Relaxed structures: SrAu2Ga

Films of SrAu2Ga were cut with (10-10) or (11-20) faces. Each has the bulk's composition, and bare surfaces. Indices refer to the conventional cell of the ordered crystal (P63/mmc). The in-plane lattice was held at the bulk's, and all atoms relaxed.

SrAu2Ga (P63/mmc), relaxed in PBEsol:
{"group": "P6_3/mmc", "cell": {"a": 4.494, "c": 10.455}, "sites": [["Au", "4f", "1/3", "2/3", 0.5605], ["Ga", "2a", 0, 0, 0], ["Sr", "2c", "1/3", "2/3", 0.25]]}

The (10-10) surface of SrAu2Ga (P63/mmc), 11.7 Å film, relaxed in r2SCAN:
24
Lattice="4.5073 0 0 0 10.7113 0 0 0 23.4052" pbc="T T F"
Au 0 5.898 6.629
Au 0 10.169 6.629
Sr 0 2.678 6.734
Ga 2.254 0.163 7.745
Ga 2.254 5.192 7.745
Sr 0 8.033 9.024
Au 0 0.755 9.194
Au 0 4.601 9.194
Au 2.254 5.995 10.353
Au 2.254 10.072 10.353
Sr 2.254 2.678 10.47
Ga 0 0 11.703
Ga 0 5.356 11.703
Sr 2.254 8.033 12.935
Au 2.254 0.64 13.052
Au 2.254 4.716 13.052
Au 0 6.11 14.211
Au 0 9.957 14.211
Sr 0 2.678 14.382
Ga 2.254 5.519 15.66
Ga 2.254 10.548 15.66
Sr 0 8.033 16.671
Au 0 0.542 16.776
Au 0 4.813 16.776

The (10-10) surface of SrAu2Ga (P63/mmc), 11.7 Å film, relaxed in PBEsol:
24
Lattice="4.4941 0 0 0 10.4562 0 0 0 23.4052" pbc="T T F"
Sr 0 2.614 6.723
Au 0 5.803 6.658
Au 0 9.882 6.658
Ga 2.247 0.129 7.752
Ga 2.247 5.099 7.752
Sr 0 7.842 9.068
Au 0 0.754 9.192
Au 0 4.474 9.192
Au 2.247 5.845 10.361
Au 2.247 9.839 10.361
Sr 2.247 2.614 10.481
Ga 0 0 11.703
Ga 0 5.228 11.703
Sr 2.247 7.842 12.924
Au 2.247 0.617 13.044
Au 2.247 4.611 13.044
Au 0 5.982 14.214
Au 0 9.702 14.214
Sr 0 2.614 14.338
Ga 2.247 5.357 15.653
Ga 2.247 10.327 15.653
Au 0 0.575 16.747
Au 0 4.653 16.747
Sr 0 7.842 16.682

The (11-20) surface of SrAu2Ga (P63/mmc), 11.3 Å film, relaxed in r2SCAN:
40
Lattice="10.7113 0 0 0 7.8069 0 0 0 22.0112" pbc="T T F"
Sr 8.033 1.197 6.505
Sr 2.678 6.61 6.505
Au 0.555 1.352 6.57
Au 4.801 1.352 6.57
Ga 0 3.903 6.581
Ga 5.356 3.903 6.581
Au 5.91 6.455 6.57
Au 10.157 6.455 6.57
Sr 2.678 2.569 8.717
Sr 8.033 5.238 8.717
Ga 0 0 8.753
Ga 5.356 0 8.753
Au 6.151 2.637 8.809
Au 9.916 2.637 8.809
Au 0.796 5.17 8.809
Au 4.56 5.17 8.809
Sr 8.033 1.232 11.006
Au 0.647 1.318 11.006
Au 4.709 1.318 11.006
Ga 0 3.903 11.006
Ga 5.356 3.903 11.006
Au 6.002 6.489 11.006
Au 10.064 6.489 11.006
Sr 2.678 6.575 11.006
Au 6.151 2.637 13.202
Au 9.916 2.637 13.202
Au 0.796 5.17 13.202
Au 4.56 5.17 13.202
Ga 0 0 13.259
Ga 5.356 0 13.259
Sr 2.678 2.569 13.295
Sr 8.033 5.238 13.295
Au 0.555 1.352 15.441
Au 4.801 1.352 15.441
Ga 0 3.903 15.43
Ga 5.356 3.903 15.43
Au 5.91 6.455 15.441
Au 10.157 6.455 15.441
Sr 8.033 1.197 15.506
Sr 2.678 6.61 15.506

The (11-20) surface of SrAu2Ga (P63/mmc), 11.3 Å film, relaxed in PBEsol:
40
Lattice="10.4562 0 0 0 7.784 0 0 0 22.0112" pbc="T T F"
Sr 7.842 1.194 6.498
Sr 2.614 6.59 6.498
Au 0.537 1.343 6.565
Au 4.691 1.343 6.565
Ga 0 3.892 6.573
Ga 5.228 3.892 6.573
Au 5.765 6.441 6.565
Au 9.919 6.441 6.565
Sr 2.614 2.557 8.717
Sr 7.842 5.227 8.717
Ga 0 0 8.763
Ga 5.228 0 8.763
Au 6.002 2.624 8.809
Au 9.682 2.624 8.809
Au 0.774 5.16 8.809
Au 4.454 5.16 8.809
Sr 7.842 1.239 11.006
Au 0.65 1.315 11.006
Au 4.578 1.315 11.006
Ga 0 3.892 11.006
Ga 5.228 3.892 11.006
Sr 2.614 6.545 11.006
Au 5.878 6.469 11.006
Au 9.807 6.469 11.006
Ga 0 0 13.248
Ga 5.228 0 13.248
Au 6.002 2.624 13.202
Au 9.682 2.624 13.202
Au 0.774 5.16 13.202
Au 4.454 5.16 13.202
Sr 2.614 2.557 13.294
Sr 7.842 5.227 13.294
Au 0.537 1.343 15.446
Au 4.691 1.343 15.446
Ga 0 3.892 15.438
Ga 5.228 3.892 15.438
Au 5.765 6.441 15.446
Au 9.919 6.441 15.446
Sr 7.842 1.194 15.513
Sr 2.614 6.59 15.513
